Relaxed structures: SnSi7C8

The amount of B in SnSi7C8 was varied, by putting it in place of one C atom (site 7 of 8) in cells of 48 and 16 atoms. In each cell the atoms and the lattice relaxed.

SnSi7C8 (R3m), relaxed in PBEsol (VASP):
{"group": "R3m", "cell": {"a": 3.14, "c": 61.848}, "sites": [["C", "3a", 0, 0, 0.0955], ["C", "3a", 0, 0, 0.2578], ["C", "3a", 0, 0, 0.3486], ["C", "3a", 0, 0, 0.4694], ["C", "3a", 0, 0, 0.5506], ["C", "3a", 0, 0, 0.7216], ["C", "3a", 0, 0, 0.8432], ["C", "3a", 0, 0, 0.9646], ["Si", "3a", 0, 0, 0.126], ["Si", "3a", 0, 0, 0.2883], ["Si", "3a", 0, 0, 0.3783], ["Si", "3a", 0, 0, 0.4999], ["Si", "3a", 0, 0, 0.5811], ["Si", "3a", 0, 0, 0.7522], ["Si", "3a", 0, 0, 0.8738], ["Sn", "3a", 0, 0, 0]]}

B substituting for C (site 7 of 8) in SnSi7C8 (R3m), 4.17% B, relaxed in PBEsol (VASP):
48
Lattice="-4.7144 2.722 0 -0.0001 5.4438 0 -1.5713 -0.9072 -20.7325" pbc="T T T"
C -4.714 6.351 -19.767
C -1.571 0.907 -19.746
C -3.143 3.629 -19.746
Si -1.571 0.908 -17.898
Si -3.143 3.629 -17.898
Si -4.714 6.351 -17.909
C -4.714 2.72 -17.292
C -1.57 2.723 -17.292
C -3.144 5.445 -17.292
Si -4.714 2.721 -15.394
Si -1.57 2.723 -15.394
Si -3.144 5.445 -15.394
C -3.142 1.815 -14.784
C -4.714 4.536 -14.785
C -1.572 4.537 -14.785
Si -3.143 1.815 -12.886
Si -4.714 4.536 -12.887
Si -1.572 4.537 -12.887
C -1.571 0.907 -12.278
C -3.143 3.63 -12.278
C -4.715 6.351 -12.279
Si -1.571 0.907 -10.381
Si -3.143 3.63 -10.381
Si -4.715 6.351 -10.381
C -4.711 2.72 -9.775
C -1.574 2.72 -9.775
C -3.143 5.448 -9.775
Si -4.71 2.719 -7.872
Si -1.576 2.719 -7.872
Si -3.143 5.449 -7.872
C -1.557 0.899 -7.26
C -3.143 3.646 -7.26
C -4.729 6.343 -7.26
Si -1.545 0.892 -5.357
Si -3.143 3.66 -5.357
Si -4.741 6.336 -5.357
B -3.143 1.815 -4.7
C -4.714 4.537 -4.705
C -1.571 4.536 -4.705
Si -3.143 1.815 -2.774
Si -4.715 4.537 -2.813
Si -1.572 4.536 -2.813
C -4.727 2.729 -2.169
C -1.56 2.729 -2.169
C -3.143 5.43 -2.169
Sn -0.008 0.005 -0.007
Sn -1.563 2.727 -0.007
Sn -3.143 5.434 -0.007

B substituting for C (site 7 of 8) in SnSi7C8 (R3m), 12.5% B, relaxed in PBEsol (VASP):
16
Lattice="3.1457 0 0 -1.5729 -2.7243 0 0 1.8162 -21.0277" pbc="T T T"
Sn 1.573 -0.908 -20.955
C 1.573 0.908 -19.961
Si 1.573 0.908 -18.112
C 0 0 -17.499
Si 0 0 -15.603
C 1.573 -0.908 -14.992
Si 1.573 -0.908 -13.096
C 1.573 0.908 -12.485
Si 1.573 0.908 -10.591
C 0 0 -9.982
Si 0 0 -8.081
C 0 -1.816 -7.467
Si 0 -1.816 -5.573
B 1.573 -0.908 -4.718
Si 1.573 -0.908 -2.727
C 0 0 -2.087
